Relaxed structures: BaYCuSe3

In BaYCuSe3, a fraction x of the Cu atoms was replaced by Li. Every composition used one cell of 12 atoms with 2 of these sites, and the atoms and the lattice relaxed.

BaYCuSe3 (P21/m), relaxed in PBEsol (VASP):
{"group": "P2_1/m", "cell": {"a": 8.697, "b": 4.097, "c": 9.097, "beta": 105.56}, "sites": [["Ba", "2e", 0.1934, 0.75, 0.2449], ["Cu", "2e", 0.0812, 0.75, 0.5897], ["Se", "2e", 0.1076, 0.75, 0.8654], ["Se", "2e", 0.2127, 0.25, 0.5223], ["Se", "2e", 0.4493, 0.25, 0.1663], ["Y", "2e", 0.3246, 0.25, 0.8396]]}

BaYCuSe3 (P21/m), relaxed in r2SCAN (GPAW):
{"group": "P2_1/m", "cell": {"a": 8.832, "b": 4.16, "c": 9.251, "beta": 105.66}, "sites": [["Ba", "2e", 0.1945, 0.75, 0.2452], ["Cu", "2e", 0.0792, 0.75, 0.5876], ["Se", "2e", 0.11, 0.75, 0.8631], ["Se", "2e", 0.2125, 0.25, 0.5241], ["Se", "2e", 0.4498, 0.25, 0.1634], ["Y", "2e", 0.3251, 0.25, 0.8388]]}

BaYCuSe3 (P21/m), relaxed in mBEEF (VASP):
{"group": "P2_1/m", "cell": {"a": 8.861, "b": 4.175, "c": 9.269, "beta": 105.53}, "sites": [["Ba", "2e", 0.1923, 0.75, 0.2455], ["Cu", "2e", 0.0848, 0.75, 0.5893], ["Se", "2e", 0.112, 0.75, 0.8618], ["Se", "2e", 0.2087, 0.25, 0.5227], ["Se", "2e", 0.4477, 0.25, 0.1624], ["Y", "2e", 0.3263, 0.25, 0.8369]]}

Ba2Y2LiCuSe6 (Pm), relaxed in r2SCAN (GPAW):
{"group": "Pm", "cell": {"a": 8.823, "b": 4.201, "c": 9.264, "beta": 105.33}, "sites": [["Ba", "1a", 0.8073, 0, 0.7555], ["Ba", "1b", 0.1961, 0.5, 0.2455], ["Cu", "1a", 0.9136, 0, 0.4066], ["Li", "1b", 0.08, 0.5, 0.5883], ["Se", "1a", 0.205, 0, 0.5236], ["Se", "1a", 0.4509, 0, 0.1631], ["Se", "1a", 0.8892, 0, 0.1346], ["Se", "1b", 0.1144, 0.5, 0.8681], ["Se", "1b", 0.5514, 0.5, 0.8364], ["Se", "1b", 0.7863, 0.5, 0.474], ["Y", "1a", 0.3294, 0, 0.8425], ["Y", "1b", 0.6764, 0.5, 0.1619]]}

Ba2Y2LiCuSe6 (Pm), relaxed in HSE06 (VASP):
{"group": "Pm", "cell": {"a": 8.807, "b": 4.188, "c": 9.221, "beta": 105.23}, "sites": [["Ba", "1a", 0.8088, 0, 0.7568], ["Ba", "1b", 0.1943, 0.5, 0.2443], ["Cu", "1a", 0.914, 0, 0.4083], ["Li", "1b", 0.08, 0.5, 0.5875], ["Se", "1a", 0.2064, 0, 0.5228], ["Se", "1a", 0.4497, 0, 0.1632], ["Se", "1a", 0.8881, 0, 0.1333], ["Se", "1b", 0.115, 0.5, 0.8674], ["Se", "1b", 0.5526, 0.5, 0.8367], ["Se", "1b", 0.7857, 0.5, 0.4758], ["Y", "1a", 0.3301, 0, 0.8417], ["Y", "1b", 0.6753, 0.5, 0.1623]]}

BaYLiSe3 (P21/m), relaxed in r2SCAN (GPAW):
{"group": "P2_1/m", "cell": {"a": 8.834, "b": 4.245, "c": 9.282, "beta": 105.16}, "sites": [["Ba", "2e", 0.1956, 0.75, 0.2439], ["Li", "2e", 0.0858, 0.75, 0.5915], ["Se", "2e", 0.115, 0.75, 0.8686], ["Se", "2e", 0.2111, 0.25, 0.5256], ["Se", "2e", 0.4499, 0.25, 0.1626], ["Y", "2e", 0.3282, 0.25, 0.8414]]}

BaYLiSe3 (P21/m), relaxed in mBEEF (VASP):
{"group": "P2_1/m", "cell": {"a": 8.907, "b": 4.249, "c": 9.261, "beta": 105.05}, "sites": [["Ba", "2e", 0.1934, 0.75, 0.2423], ["Li", "2e", 0.0868, 0.75, 0.5895], ["Se", "2e", 0.1176, 0.75, 0.866], ["Se", "2e", 0.2061, 0.25, 0.5232], ["Se", "2e", 0.4486, 0.25, 0.1625], ["Y", "2e", 0.3295, 0.25, 0.8392]]}
